Computed properties of InGaSe2 (I222)

InGaSe2 was built from InGaTe2 (I222; itself made from InTe by substitution) by replacing Te by Se.

How was it computed?
The geometry is from PBEsol (GPAW, 550 eV cutoff) under symmetry constraints. Single-point runs followed with LAK (VASP). Values from the machine-learned potential PET-MAD-S 1.6 follow a separate relaxation.

Computing times, on virtual CPUs of a shared server
Method | k-points | One run
PBEsol (GPAW) | 5×5×5 | 2.2 min on 2 CPUs
LAK (VASP) | 5×5×5 | not given
PET-MAD-S 1.6 | n/a | under 1 s on 1 CPU
One run is the wall time to compute the 8-atom cell from scratch, at fixed geometry with those k-points, plus any analysis of its bands, orbitals and charges, which differs between methods.

A machine-learned potential finds that this structure, once disturbed, distorts and gains at least 15 meV per atom.

Where are the atoms?
data_InGaSe2
_symmetry_space_group_name_H-M 'I222'
_symmetry_Int_Tables_number 23
_cell_length_a 6.471
_cell_length_b 7.721
_cell_length_c 7.777
_cell_angle_alpha 90
_cell_angle_beta 90
_cell_angle_gamma 90
loop_
_atom_site_label
_atom_site_fract_x
_atom_site_fract_y
_atom_site_fract_z
Ga1 0.5 0 0
Ga2 0 0 0.5
In1 0 0 0
In2 0 0.5 0
Se1 0.2314 0.1788 0.3242

What is known of its stability?
At 0 K, PET-MAD-S 1.6 finds it unstable, with imaginary vibration at the zone centre (down to 49i cm⁻¹).

What does the calculation predict?
Property | PBEsol | PET-MAD-S 1.6 | LAK
Band gap (eV) | 0.00 | n/a | 0.28
Formation energy (eV/atom) | −0.411 | −0.512 | n/a
Volume per atom (Å³) | 24.29 | 26.10 | n/a

It has no band gap in PBEsol.